Relaxed structures: BaPtZn

One point defect at a time was put into BaPtZn: Ba vacancy (site 2 of 2); Pt vacancy; Zn-on-Pt antisite. The perfect cell has 36 atoms. Its lattice was held, and the atoms relaxed.

BaPtZn (P63/mmc), relaxed in r2SCAN:
{"group": "P6_3/mmc", "cell": {"a": 4.433, "c": 18.381}, "sites": [["Ba", "2a", 0, 0, 0], ["Ba", "2b", 0, 0, 0.25], ["Pt", "4f", "1/3", "2/3", 0.6234], ["Zn", "4f", "1/3", "2/3", 0.1256]]}

BaPtZn (P63/mmc), relaxed in PBEsol:
{"group": "P6_3/mmc", "cell": {"a": 4.4, "c": 17.95}, "sites": [["Ba", "2a", 0, 0, 0], ["Ba", "2b", 0, 0, 0.25], ["Pt", "4f", "1/3", "2/3", 0.1233], ["Zn", "4f", "1/3", "2/3", 0.6255]]}

A neutral Ba vacancy (site 2 of 2) in BaPtZn (P63/mmc), 36-atom cell, relaxed in r2SCAN:
{"group": "P-62m", "cell": {"a": 7.678, "c": 18.381}, "sites": [["Ba", "1b", 0, 0, 0.5], ["Ba", "2c", "1/3", "2/3", 0], ["Ba", "2d", "1/3", "2/3", 0.5], ["Ba", "2e", 0, 0, 0.2504], ["Ba", "4h", "1/3", "2/3", 0.2446], ["Pt", "6i", 0, 0.3562, 0.1286], ["Pt", "6i", 0, 0.6687, 0.3741], ["Zn", "6i", 0, 0.3359, 0.3748], ["Zn", "6i", 0, 0.6972, 0.1179]]}

A neutral Ba vacancy (site 2 of 2) in BaPtZn (P63/mmc), 36-atom cell, relaxed in PBEsol:
{"group": "P-62m", "cell": {"a": 7.62, "c": 17.95}, "sites": [["Ba", "1b", 0, 0, 0.5], ["Ba", "2c", "1/3", "2/3", 0], ["Ba", "2d", "1/3", "2/3", 0.5], ["Ba", "2e", 0, 0, 0.2509], ["Ba", "4h", "1/3", "2/3", 0.2443], ["Pt", "6i", 0, 0.3308, 0.3741], ["Pt", "6i", 0, 0.6406, 0.128], ["Zn", "6i", 0, 0.2992, 0.1165], ["Zn", "6i", 0, 0.6636, 0.3745]]}

A neutral Pt vacancy in BaPtZn (P63/mmc), 36-atom cell, relaxed in r2SCAN:
{"group": "P31m", "cell": {"a": 7.678, "c": 18.381}, "sites": [["Ba", "3c", 0, 0.6619, 0.998], ["Ba", "3c", 0, 0.6632, 0.2523], ["Ba", "3c", 0, 0.6659, 0.5004], ["Ba", "3c", 0, 0.6678, 0.7496], ["Pt", "1a", 0, 0, 0.3742], ["Pt", "2b", "1/3", "2/3", 0.1233], ["Pt", "2b", "1/3", "2/3", 0.3758], ["Pt", "3c", 0, 0.3333, 0.6233], ["Pt", "3c", 0, 0.3334, 0.8773], ["Zn", "1a", 0, 0, 0.625], ["Zn", "1a", 0, 0, 0.876], ["Zn", "2b", "1/3", "2/3", 0.6259], ["Zn", "2b", "1/3", "2/3", 0.8733], ["Zn", "3c", 0, 0.3326, 0.3749], ["Zn", "3c", 0, 0.3474, 0.1258]]}

A neutral Pt vacancy in BaPtZn (P63/mmc), 36-atom cell, relaxed in PBEsol:
{"group": "P31m", "cell": {"a": 7.62, "c": 17.95}, "sites": [["Ba", "3c", 0, 0.3321, 0.7496], ["Ba", "3c", 0, 0.334, 0.5003], ["Ba", "3c", 0, 0.3382, 0.2522], ["Ba", "3c", 0, 0.3393, 0.9982], ["Pt", "1a", 0, 0, 0.3742], ["Pt", "2b", "1/3", "2/3", 0.1231], ["Pt", "2b", "1/3", "2/3", 0.3757], ["Pt", "3c", 0, 0.6666, 0.6232], ["Pt", "3c", 0, 0.6667, 0.8775], ["Zn", "1a", 0, 0, 0.625], ["Zn", "1a", 0, 0, 0.8761], ["Zn", "2b", "1/3", "2/3", 0.6258], ["Zn", "2b", "1/3", "2/3", 0.8733], ["Zn", "3c", 0, 0.6578, 0.1258], ["Zn", "3c", 0, 0.6675, 0.3749]]}

A neutral Zn-on-Pt antisite in BaPtZn (P63/mmc), 36-atom cell, relaxed in r2SCAN:
{"group": "P31m", "cell": {"a": 7.678, "c": 18.381}, "sites": [["Ba", "3c", 0, 0.6595, 0.2524], ["Ba", "3c", 0, 0.6596, 0.9977], ["Ba", "3c", 0, 0.6667, 0.5006], ["Ba", "3c", 0, 0.6678, 0.7492], ["Pt", "1a", 0, 0, 0.3756], ["Pt", "2b", "1/3", "2/3", 0.1235], ["Pt", "2b", "1/3", "2/3", 0.3774], ["Pt", "3c", 0, 0.3334, 0.6234], ["Pt", "3c", 0, 0.3335, 0.8759], ["Zn", "1a", 0, 0, 0.1246], ["Zn", "1a", 0, 0, 0.6251], ["Zn", "1a", 0, 0, 0.8756], ["Zn", "2b", "1/3", "2/3", 0.6257], ["Zn", "2b", "1/3", "2/3", 0.8721], ["Zn", "3c", 0, 0.332, 0.3758], ["Zn", "3c", 0, 0.3373, 0.1255]]}

A neutral Zn-on-Pt antisite in BaPtZn (P63/mmc), 36-atom cell, relaxed in PBEsol:
{"group": "P31m", "cell": {"a": 7.62, "c": 17.95}, "sites": [["Ba", "3c", 0, 0.3319, 0.7492], ["Ba", "3c", 0, 0.3334, 0.5005], ["Ba", "3c", 0, 0.3409, 0.9978], ["Ba", "3c", 0, 0.341, 0.2524], ["Pt", "1a", 0, 0, 0.3749], ["Pt", "2b", "1/3", "2/3", 0.1233], ["Pt", "2b", "1/3", "2/3", 0.3774], ["Pt", "3c", 0, 0.6666, 0.8764], ["Pt", "3c", 0, 0.6667, 0.6232], ["Zn", "1a", 0, 0, 0.1248], ["Zn", "1a", 0, 0, 0.6249], ["Zn", "1a", 0, 0, 0.8761], ["Zn", "2b", "1/3", "2/3", 0.6256], ["Zn", "2b", "1/3", "2/3", 0.8722], ["Zn", "3c", 0, 0.6636, 0.1255], ["Zn", "3c", 0, 0.6681, 0.3758]]}
